Co2NiSn2 (R3m)

Co2NiSn2 was built from Co2NiAl2 (Cm; itself made from Al by substitution) by replacing Al by Sn.

r2SCAN: meta-GGA DFT, gave the structure
HSE06: hybrid DFT, relaxed for itself
PBEsol: plane-wave DFT, relaxed for itself
PET-OMat-S: machine-learned potential, relaxed for itself

Computing times, on virtual CPUs of a shared Intel Xeon server
Method | k-points | One run
r2SCAN | 11×11×11 | 2.7 min on 1 CPU
PBEsol | 11×11×11 | 82 s on 1 CPU
r2SCAN+rVV10 | 11×11×11 | 3 min on 2 CPUs
HSE06 | 9×9×9 | 96 s on 6 CPUs
PET-OMat-S | n/a | under 1 s on 1 CPU
PBEsol+DMFT (w2dynamics) | 12×12×12 | not given
One run is the wall time to compute the 5-atom cell from scratch, at fixed geometry with those k-points, plus any analysis of its bands, orbitals and charges, which differs between methods. DMFT's k-points and times are for primitive cells, which can have fewer atoms, and one run covers its bands and all the iterations of its loop.

The properties listed below are for a state with no moment on Co or Ni. HSE06 tends to make a metal's bands too wide and its moments too large, so a GGA is often nearer to measurement. The density of states is a broadened average over interpolated bands, and can be 20% or more from the value at the Fermi level itself.

data_Co2NiSn2
_symmetry_space_group_name_H-M 'R3m'
_symmetry_Int_Tables_number 160
_cell_length_a 4.134
_cell_length_b 4.134
_cell_length_c 14.49
_cell_angle_alpha 90
_cell_angle_beta 90
_cell_angle_gamma 120
loop_
_atom_site_label
_atom_site_fract_x
_atom_site_fract_y
_atom_site_fract_z
Sn1 0 0 0.0001
Sn2 0 0 0.8021
Co1 0 0 0.405
Co2 0 0 0.194
Ni1 0 0 0.5988

Formation energy (eV/atom): r2SCAN gives 0.330, HSE06 gives 0.419, PBEsol gives 0.110, PET-OMat-S gives 0.154
Volume per atom (Å³): r2SCAN gives 14.29, HSE06 gives 14.16, PBEsol gives 14.13, PET-OMat-S gives 14.85
Bulk modulus (GPa): PET-OMat-S gives 126
Density of states at E_F (states/eV per atom): r2SCAN gives 0.66, HSE06 gives 0.33, PBEsol gives 0.72
Highest phonon at Γ (cm⁻¹): r2SCAN gives 237, HSE06 gives 244, PBEsol gives 237, PET-OMat-S gives 219

It has no band gap in r2SCAN, and the states at the Fermi level are mainly Co d. It has none in HSE06 either. Dynamical mean-field theory (PBEsol+DMFT in w2dynamics; U = 7.3 eV and J = 0.88 eV on Co d; U = 8.5 eV and J = 0.93 eV on Ni d) describes the paramagnet at 600 K. Such results depend on U and J. The paramagnet is a Fermi liquid. It has a mass enhancement of 1.6 and no large unscreened d moment.

At 0 K, r2SCAN finds no imaginary vibration at the zone centre, though PBEsol finds almost no stiffness against one strain. In r2SCAN it is unstable against its elements.